Relaxed structures: HfWO5

In HfWO5 at 6 GPa, every Hf atom was replaced by Ti or Sn. Each began in the structure of HfWO5, and the atoms and the lattice relaxed at 6 GPa within its symmetry.

TiWO5 (I4mm), at 6 GPa, relaxed in PBE (VASP):
{"group": "I4mm", "cell": {"a": 5.146, "c": 8.973}, "sites": [["O", "2a", 0, 0, 0.9997], ["O", "8c", 0.248, 0.248, 0.7491], ["Ti", "2a", 0, 0, 0.2045], ["W", "2a", 0, 0, 0.7993]]}
